Relaxed structures: Co2Pt3

In Co2Pt3, a fraction x of the Pt atoms was replaced by Ni. Every composition used one cell of 10 atoms with 6 of these sites, and the atoms and the lattice relaxed.

Co2Pt3 (Fmmm), spin-polarized, relaxed in r2SCAN:
{"group": "Fmmm", "cell": {"a": 3.818, "b": 3.819, "c": 18.861}, "sites": [["Co", "8i", 0, 0, 0.4016], ["Pt", "4a", 0, 0, 0], ["Pt", "8i", 0, 0, 0.1936]]}

Co2Pt3 (started in Fmmm), spin-polarized, relaxed in PBEsol (doubtful: it relaxed to a cell whose proportions differ from the given one's by over 8%):
{"group": "I4/mmm", "cell": {"a": 2.684, "c": 18.573}, "sites": [["Co", "4e", 0, 0, 0.4016], ["Pt", "2a", 0, 0, 0], ["Pt", "4e", 0, 0, 0.1932]]}

Co2NiPt2 (Amm2), spin-polarized, relaxed in PBEsol (doubtful: it relaxed to a cell whose proportions differ from the given one's by over 8%):
{"group": "Amm2", "cell": {"a": 3.694, "b": 3.689, "c": 18.318}, "sites": [["Co", "2a", 0, 0, 0.4034], ["Co", "2a", 0, 0, 0.5982], ["Co", "2b", 0.5, 0, 0.0983], ["Co", "2b", 0.5, 0, 0.9041], ["Ni", "2a", 0, 0, 0.1927], ["Ni", "2b", 0.5, 0, 0.5008], ["Pt", "2a", 0, 0, 0.0013], ["Pt", "2a", 0, 0, 0.8044], ["Pt", "2b", 0.5, 0, 0.3046], ["Pt", "2b", 0.5, 0, 0.6922]]}

Co4Ni3Pt3 (Cmmm), spin-polarized, relaxed in PBEsol (doubtful: it relaxed to a cell whose proportions differ from the given one's by over 8%):
{"group": "Cmmm", "cell": {"a": 3.628, "b": 18.364, "c": 3.587}, "sites": [["Co", "4i", 0, 0.4009, 0], ["Co", "4j", 0, 0.0993, 0.5], ["Ni", "2a", 0, 0, 0], ["Ni", "4j", 0, 0.3047, 0.5], ["Pt", "2c", 0, 0.5, 0.5], ["Pt", "4i", 0, 0.1959, 0]]}

Co2Ni3 (I4/mmm), spin-polarized, relaxed in r2SCAN:
{"group": "I4/mmm", "cell": {"a": 2.441, "c": 17.777}, "sites": [["Co", "4e", 0, 0, 0.3991], ["Ni", "2a", 0, 0, 0], ["Ni", "4e", 0, 0, 0.1999]]}
